Ca4ZnS5 (R-3m)

This crystal was built from Ca4MgSe5 (R-3m) by replacing Mg by Zn, then replacing Se by S.

We optimised the atoms and lattice with plane-wave r2SCAN in VASP, keeping the symmetry. We then ran the hybrid HSE06 (VASP) on the result. For comparison we relaxed it with PBEsol (VASP) and the machine-learned potential PET-MAD-S 1.6.

Computing times, on virtual CPUs of a shared Intel Xeon server
Method | k-points | One run
r2SCAN (VASP) | 8×8×8 | 3.6 min on 6 CPUs
PBEsol (VASP) | 8×8×8 | 1.8 min on 2 CPUs
mBJ (VASP) | 8×8×8 | 3.9 min on 4 CPUs
HSE06 (VASP) | 4×4×4 | 8.2 min on 16 CPUs
PET-MAD-S 1.6 | n/a | under 1 s on 1 CPU
One run is the wall time to compute the 10-atom cell from scratch, at fixed geometry with those k-points, plus any analysis of its bands, orbitals and charges, which differs between methods.

A machine-learned potential finds that this structure, once disturbed, distorts and gains at least 27 meV per atom. The formation energy's elemental references include the S8 molecule.

Property | Method and value
Band gap (eV) | r2SCAN gives 2.81, HSE06 gives 3.43, PBEsol gives 2.17
Formation energy (eV/atom) | r2SCAN gives −2.063, PBEsol gives −1.840, PET-MAD-S 1.6 gives −2.100
Volume per atom (Å³) | r2SCAN gives 21.67, PBEsol gives 20.97, PET-MAD-S 1.6 gives 21.70
Bulk modulus (GPa) | PET-MAD-S 1.6 gives 66
Harmonic-mean electron mass (m_e) | r2SCAN gives 0.491, PBEsol gives 0.459
Harmonic-mean hole mass (m_e) | r2SCAN gives 0.62, PBEsol gives 0.53

In r2SCAN the gap is indirect; the valence edge is mainly S p; the conduction edge is mainly Ca d.

At 0 K, PET-MAD-S 1.6 finds no imaginary vibration in a supercell of 40 atoms.

Trigonal, R-3m (No. 166, hexagonal axes), with a = 3.948 Å, c = 48.168 Å
Zn 3a (0, 0, 0)
Ca 6c (0, 0, 0.2013), 6c (0, 0, 0.3960)
S 3b (0, 0, 1/2), 6c (0, 0, 0.0973), 6c (0, 0, 0.3055)

Ca has 6 S at 2.83 Å; Zn has 6 S at 2.64 Å.